Relaxed structures: BeZnTe2

Films of BeZnTe2 with (110) faces were cut to different thicknesses. Each has the bulk's composition, and bare surfaces. The in-plane lattice was held at the bulk's, and all atoms relaxed.

BeZnTe2 (I-42d), relaxed in r2SCAN+SOC:
{"group": "I-42d", "cell": {"a": 5.9, "c": 11.69}, "sites": [["Be", "4b", 0, 0, 0.5], ["Te", "8d", 0.2239, 0.25, 0.625], ["Zn", "4a", 0, 0, 0]]}

The (110) surface of BeZnTe2 (I-42d), 4.1 Å film, relaxed in HSE06:
8
Lattice="7.1748 0.0035 0 -2.3184 6.7899 0 0 0 15.2926" pbc="T T F"
Te 0.947 4.319 6.262
Te 5.925 1.034 6.565
Be -0.95 3.298 7.273
Zn 1.417 6.634 7.352
Zn 2.577 3.239 7.94
Be -2.11 6.692 8.02
Te 4.766 4.429 8.727
Te 2.106 0.924 9.031

The (110) surface of BeZnTe2 (I-42d), 4.1 Å film, relaxed in PBEsol:
8
Lattice="7.1182 -0.0061 0 -2.3092 6.7332 0 0 0 15.2926" pbc="T T F"
Te 0.94 4.286 6.269
Te 5.866 1.014 6.548
Be -0.946 3.266 7.292
Zn 1.401 6.574 7.366
Zn 2.556 3.207 7.927
Be -2.101 6.633 8
Te 4.712 4.38 8.745
Te 2.094 0.919 9.023

The (110) surface of BeZnTe2 (I-42d), 4.1 Å film, relaxed in r2SCAN:
8
Lattice="7.1806 -0.0057 0 -2.3291 6.7924 0 0 0 15.2926" pbc="T T F"
Te 0.951 4.325 6.277
Te 5.918 1.02 6.558
Be -0.957 3.295 7.279
Zn 1.414 6.633 7.359
Zn 2.579 3.237 7.933
Be -2.122 6.691 8.013
Te 4.753 4.416 8.734
Te 2.116 0.929 9.016

The (110) surface of BeZnTe2 (I-42d), 6.2 Å film, relaxed in HSE06:
12
Lattice="7.1748 0.0035 0 -2.3184 6.7899 0 0 0 17.3612" pbc="T T F"
Te 1.109 4.197 6.335
Te 6.096 0.971 6.565
Be -0.954 3.294 7.039
Zn 1.478 6.66 7.051
Te 4.729 4.433 8.5
Be 7.03 0.107 8.681
Zn 2.215 3.549 8.681
Te 2.192 0.884 8.861
Zn -0.967 3.24 10.31
Be 1.431 6.63 10.322
Te 5.91 0.711 10.796
Te 1.244 4.386 11.026

The (110) surface of BeZnTe2 (I-42d), 6.2 Å film, relaxed in PBEsol:
12
Lattice="7.1182 -0.0061 0 -2.3092 6.7332 0 0 0 17.3612" pbc="T T F"
Te 1.106 4.159 6.351
Te 6.046 0.942 6.563
Be -0.951 3.26 7.07
Zn 1.469 6.589 7.103
Te 4.667 4.39 8.507
Be 6.963 0.105 8.681
Zn 2.174 3.528 8.681
Te 2.165 0.891 8.854
Zn -0.95 3.205 10.258
Be 1.417 6.572 10.291
Te 5.874 0.702 10.799
Te 1.232 4.335 11.01

The (110) surface of BeZnTe2 (I-42d), 6.2 Å film, relaxed in r2SCAN:
12
Lattice="7.1806 -0.0057 0 -2.3291 6.7924 0 0 0 17.3612" pbc="T T F"
Te 1.11 4.202 6.346
Te 6.085 0.952 6.553
Be -0.962 3.287 7.04
Zn 1.473 6.652 7.07
Te 4.72 4.416 8.51
Be 7.033 0.1 8.681
Zn 2.209 3.548 8.681
Te 2.2 0.891 8.852
Zn -0.966 3.241 10.292
Be 1.43 6.634 10.321
Te 5.92 0.721 10.809
Te 1.235 4.376 11.015

The (110) surface of BeZnTe2 (I-42d), 8.3 Å film, relaxed in HSE06:
16
Lattice="7.1748 0.0035 0 -2.3184 6.7899 0 0 0 19.4299" pbc="T T F"
Te 1.111 4.169 6.293
Te 6.095 0.959 6.515
Be -0.912 3.257 7.114
Zn 1.506 6.61 7.07
Zn 2.287 3.468 8.55
Be 7.072 0.084 8.572
Te 4.785 4.403 8.588
Te 2.227 0.83 8.852
Te 5.815 0.832 10.578
Te 1.198 4.402 10.842
Be 3.485 0.082 10.858
Zn 5.875 3.469 10.88
Be 2.675 3.259 12.316
Zn -2.081 6.608 12.36
Te 2.508 0.957 12.915
Te 4.699 4.171 13.137

The (110) surface of BeZnTe2 (I-42d), 8.3 Å film, relaxed in PBEsol:
16
Lattice="7.1182 -0.0061 0 -2.3092 6.7332 0 0 0 19.4299" pbc="T T F"
Te 1.111 4.129 6.319
Te 6.045 0.932 6.521
Zn 1.499 6.539 7.122
Be -0.905 3.223 7.155
Be 7.009 0.081 8.582
Zn 2.255 3.444 8.566
Te 4.728 4.359 8.61
Te 2.207 0.833 8.856
Te 5.766 0.83 10.574
Be 3.45 0.084 10.848
Te 1.169 4.362 10.82
Zn 5.814 3.441 10.864
Be 2.654 3.22 12.275
Zn -2.06 6.542 12.307
Te 2.486 0.935 12.909
Te 4.67 4.126 13.111

The (110) surface of BeZnTe2 (I-42d), 8.3 Å film, relaxed in r2SCAN:
16
Lattice="7.1806 -0.0057 0 -2.3291 6.7924 0 0 0 19.4299" pbc="T T F"
Te 1.118 4.175 6.309
Te 6.084 0.941 6.503
Be -0.918 3.252 7.115
Zn 1.503 6.604 7.09
Be 7.075 0.077 8.569
Zn 2.286 3.471 8.558
Te 4.779 4.389 8.594
Te 2.233 0.84 8.841
Te 5.824 0.837 10.589
Te 1.188 4.391 10.836
Be 3.485 0.08 10.861
Zn 5.877 3.468 10.872
Be 2.673 3.249 12.315
Zn -2.087 6.607 12.34
Te 2.494 0.944 12.927
Te 4.708 4.172 13.121

The (110) surface of BeZnTe2 (I-42d), 10.3 Å film, relaxed in HSE06:
20
Lattice="7.1748 0.0035 0 -2.3184 6.7899 0 0 0 21.4985" pbc="T T F"
Te 1.147 4.15 6.287
Te 6.122 0.943 6.547
Zn 1.525 6.594 7.038
Be -0.885 3.251 7.09
Te 4.801 4.399 8.542
Be 7.092 0.07 8.614
Zn 2.303 3.471 8.575
Te 2.24 0.829 8.801
Te 5.849 0.8 10.639
Be 3.501 0.064 10.749
Zn 5.941 3.452 10.749
Te 1.246 4.393 10.86
Te 2.369 1.009 12.698
Zn 7.064 0.098 12.923
Be 2.338 3.453 12.884
Te 4.676 4.224 12.956
Be -0.935 3.182 14.409
Zn 1.538 6.614 14.46
Te 1.199 4.089 14.952
Te 6.048 0.972 15.212

The (110) surface of BeZnTe2 (I-42d), 10.3 Å film, relaxed in PBEsol:
20
Lattice="7.1182 -0.0061 0 -2.3092 6.7332 0 0 0 21.4985" pbc="T T F"
Te 1.147 4.106 6.322
Te 6.073 0.914 6.566
Be -0.877 3.216 7.143
Zn 1.517 6.52 7.101
Be 7.03 0.064 8.637
Zn 2.271 3.446 8.599
Te 4.745 4.353 8.575
Te 2.22 0.83 8.811
Te 5.802 0.796 10.648
Be 3.467 0.063 10.749
Zn 5.884 3.417 10.749
Te 1.22 4.35 10.851
Te 2.337 0.995 12.687
Zn 6.997 0.093 12.9
Be 2.309 3.425 12.861
Te 4.63 4.193 12.924
Be -0.923 3.153 14.356
Zn 1.535 6.546 14.398
Te 1.196 4.055 14.932
Te 6.009 0.943 15.176

The (110) surface of BeZnTe2 (I-42d), 10.3 Å film, relaxed in r2SCAN:
20
Lattice="7.1806 -0.0057 0 -2.3291 6.7924 0 0 0 21.4985" pbc="T T F"
Te 1.151 4.155 6.302
Te 6.111 0.924 6.536
Be -0.891 3.244 7.094
Zn 1.521 6.586 7.06
Be 7.096 0.061 8.613
Zn 2.301 3.474 8.58
Te 4.795 4.382 8.554
Te 2.246 0.838 8.79
Te 5.858 0.802 10.65
Be 3.5 0.062 10.749
Zn 5.94 3.445 10.749
Te 1.233 4.383 10.849
Te 2.359 0.997 12.709
Zn 7.064 0.086 12.918
Be 2.336 3.452 12.886
Te 4.683 4.225 12.945
Be -0.932 3.186 14.405
Zn 1.538 6.61 14.439
Te 1.2 4.104 14.963
Te 6.048 0.954 15.196

The (110) surface of BeZnTe2 (I-42d), 10.3 Å film, relaxed in r2SCAN+SOC:
20
Lattice="7.1816 -0.005 0 -2.3287 6.7936 0 0 0 21.4985" pbc="T T F"
Te 1.152 4.155 6.301
Te 6.113 0.925 6.536
Be -0.89 3.245 7.094
Zn 1.522 6.588 7.06
Be 7.097 0.061 8.612
Zn 2.302 3.475 8.58
Te 4.796 4.383 8.554
Te 2.246 0.839 8.79
Te 5.859 0.803 10.649
Be 3.501 0.062 10.749
Zn 5.942 3.446 10.749
Te 1.234 4.385 10.849
Te 2.36 0.998 12.709
Zn 7.065 0.087 12.918
Be 2.336 3.453 12.886
Te 4.684 4.227 12.945
Be -0.932 3.187 14.405
Zn 1.539 6.611 14.439
Te 1.201 4.105 14.963
Te 6.049 0.955 15.197
